Computed properties of SnHgTiTe4 (R3m)

The starting structure is that of SnSb2Te4 (R-3m), with Sb replaced by equal parts of Hg and Ti in one ordered arrangement.

We optimised the atoms and lattice with plane-wave rVV10 in the DFT code, keeping the symmetry. We then ran r2SCAN on the result.

Computing times, on virtual CPUs of a shared Intel Xeon (Granite Rapids) server
Method | k-points | One run
rVV10 | 10×10×10 | 2.1 min on 16 CPUs
r2SCAN | 10×10×10 | 3.2 min on 8 CPUs
One run is the wall time to compute the 7-atom cell from scratch, at fixed geometry with those k-points, plus any analysis of its bands, orbitals and charges, which differs between methods.

A machine-learned potential finds that this structure, once disturbed, distorts and gains at least 57 meV per atom. The density of states is a broadened average over interpolated bands, and can be 20% or more from the value at the Fermi level itself. Bulk SnHgTiTe4 was computed with parallel spins. At its relaxed geometry under rVV10, the lower of two antiparallel starts ends within 15 meV per magnetic atom, so the true order is left open. The geometry comes from the rVV10 functional, which tends to make lattice constants too large, by up to about 3%.

Formation energy (eV/atom): rVV10 gives −0.248
Spin moment per atom (μB): rVV10 gives 0.06, r2SCAN gives 0.06
Volume per atom (Å³): rVV10 gives 31.10
Density of states at E_F (states/eV per atom): rVV10 gives 0.54, r2SCAN gives 0.45

It has no band gap in rVV10, and the states at the Fermi level are mainly Ti d and Te p.

Trigonal, R3m (No. 160, hexagonal axes), with a = 4.200 Å, c = 42.761 Å
Ti 3a (0, 0, 0.5727)
Sn 3a (0, 0, 0.0024)
Te 3a (0, 0, 0.1335), 3a (0, 0, 0.8707), 3a (0, 0, 0.2773), 3a (0, 0, 0.7108)
Hg 3a (0, 0, 0.4325)